Relaxed structures: MgGa2SnN4

In MgGa2SnN4, one Sn atom in 4 was replaced by Nb, Pb or Bi. All runs used one cell of 32 atoms, in which the atoms and the lattice relaxed.

MgGa2SnN4 (I-42m), relaxed in SG4 (VASP):
{"group": "I-42m", "cell": {"a": 4.636, "c": 9.314}, "sites": [["Ga", "4d", 0, 0.5, 0.25], ["Mg", "2a", 0, 0, 0], ["N", "8i", 0.2496, 0.2496, 0.1338], ["Sn", "2b", 0, 0, 0.5]]}

Nb substituting for Sn in MgGa2SnN4 (I-42m), 1 in 4, spin-polarized, relaxed in r2SCAN (VASP):
{"group": "I-4m2", "cell": {"a": 6.587, "c": 18.673}, "sites": [["Ga", "16j", 0.2479, 0.2517, 0.1251], ["Mg", "4e", 0, 0, 0.249], ["Mg", "4f", 0, 0.5, 0.0001], ["N", "8i", 0, 0.2384, 0.5635], ["N", "8i", 0, 0.2479, 0.3166], ["N", "8i", 0, 0.2512, 0.8181], ["N", "8i", 0, 0.2513, 0.0662], ["Nb", "2b", 0, 0, 0.5], ["Sn", "2a", 0, 0, 0], ["Sn", "2c", 0, 0.5, 0.25], ["Sn", "2d", 0, 0.5, 0.75]]}

Nb substituting for Sn in MgGa2SnN4 (I-42m), 1 in 4, spin-polarized, relaxed in PBEsol (VASP):
{"group": "I-4m2", "cell": {"a": 6.579, "c": 18.648}, "sites": [["Ga", "16j", 0.248, 0.2517, 0.125], ["Mg", "4e", 0, 0, 0.2489], ["Mg", "4f", 0, 0.5, 0.0001], ["N", "8i", 0, 0.2374, 0.5635], ["N", "8i", 0, 0.2479, 0.3168], ["N", "8i", 0, 0.2512, 0.0665], ["N", "8i", 0, 0.2515, 0.8184], ["Nb", "2b", 0, 0, 0.5], ["Sn", "2a", 0, 0, 0], ["Sn", "2c", 0, 0.5, 0.25], ["Sn", "2d", 0, 0.5, 0.75]]}

Pb substituting for Sn in MgGa2SnN4 (I-42m), 1 in 4, relaxed in r2SCAN (VASP):
{"group": "I-4m2", "cell": {"a": 6.586, "c": 18.782}, "sites": [["Ga", "16j", 0.248, 0.2481, 0.1261], ["Mg", "4e", 0, 0, 0.2517], ["Mg", "4f", 0, 0.5, 0.0003], ["N", "8i", 0, 0.2474, 0.8151], ["N", "8i", 0, 0.2498, 0.0668], ["N", "8i", 0, 0.2512, 0.3169], ["N", "8i", 0, 0.2608, 0.5701], ["Pb", "2b", 0, 0, 0.5], ["Sn", "2a", 0, 0, 0], ["Sn", "2c", 0, 0.5, 0.25], ["Sn", "2d", 0, 0.5, 0.75]]}

Pb substituting for Sn in MgGa2SnN4 (I-42m), 1 in 4, relaxed in PBEsol (VASP):
{"group": "I-4m2", "cell": {"a": 6.578, "c": 18.768}, "sites": [["Ga", "16j", 0.2481, 0.2482, 0.126], ["Mg", "4e", 0, 0, 0.2516], ["Mg", "4f", 0, 0.5, 0.0003], ["N", "8i", 0, 0.2476, 0.8155], ["N", "8i", 0, 0.2496, 0.067], ["N", "8i", 0, 0.2513, 0.3172], ["N", "8i", 0, 0.2603, 0.5702], ["Pb", "2b", 0, 0, 0.5], ["Sn", "2a", 0, 0, 0], ["Sn", "2c", 0, 0.5, 0.25], ["Sn", "2d", 0, 0.5, 0.75]]}

Pb substituting for Sn in MgGa2SnN4 (I-42m), 1 in 4, relaxed in SG4 (VASP):
{"group": "I-4m2", "cell": {"a": 6.568, "c": 18.739}, "sites": [["Ga", "16j", 0.2481, 0.2482, 0.126], ["Mg", "4e", 0, 0, 0.2517], ["Mg", "4f", 0, 0.5, 0.0003], ["N", "8i", 0, 0.2473, 0.8154], ["N", "8i", 0, 0.2498, 0.067], ["N", "8i", 0, 0.2512, 0.3172], ["N", "8i", 0, 0.2605, 0.5702], ["Pb", "2b", 0, 0, 0.5], ["Sn", "2a", 0, 0, 0], ["Sn", "2c", 0, 0.5, 0.25], ["Sn", "2d", 0, 0.5, 0.75]]}

Bi substituting for Sn in MgGa2SnN4 (I-42m), 1 in 4, spin-polarized, relaxed in r2SCAN (VASP):
{"group": "I-4m2", "cell": {"a": 6.603, "c": 18.83}, "sites": [["Bi", "2b", 0, 0, 0.5], ["Ga", "16j", 0.2468, 0.2468, 0.1268], ["Mg", "4e", 0, 0, 0.2527], ["Mg", "4f", 0, 0.5, 0.0003], ["N", "8i", 0, 0.2459, 0.8142], ["N", "8i", 0, 0.2494, 0.0668], ["N", "8i", 0, 0.2522, 0.3172], ["N", "8i", 0, 0.2656, 0.5719], ["Sn", "2a", 0, 0, 0], ["Sn", "2c", 0, 0.5, 0.25], ["Sn", "2d", 0, 0.5, 0.75]]}

Bi substituting for Sn in MgGa2SnN4 (I-42m), 1 in 4, spin-polarized, relaxed in PBEsol (VASP) (doubtful):
{"group": "I-4m2", "cell": {"a": 6.592, "c": 18.829}, "sites": [["Bi", "2b", 0, 0, 0.5], ["Ga", "16j", 0.2466, 0.2468, 0.8733], ["Mg", "4e", 0, 0, 0.2528], ["Mg", "4f", 0, 0.5, 0.0008], ["N", "8i", 0, 0.246, 0.8144], ["N", "8i", 0, 0.249, 0.0671], ["N", "8i", 0, 0.2523, 0.3175], ["N", "8i", 0, 0.2653, 0.5714], ["Sn", "2a", 0, 0, 0], ["Sn", "2c", 0, 0.5, 0.25], ["Sn", "2d", 0, 0.5, 0.75]]}
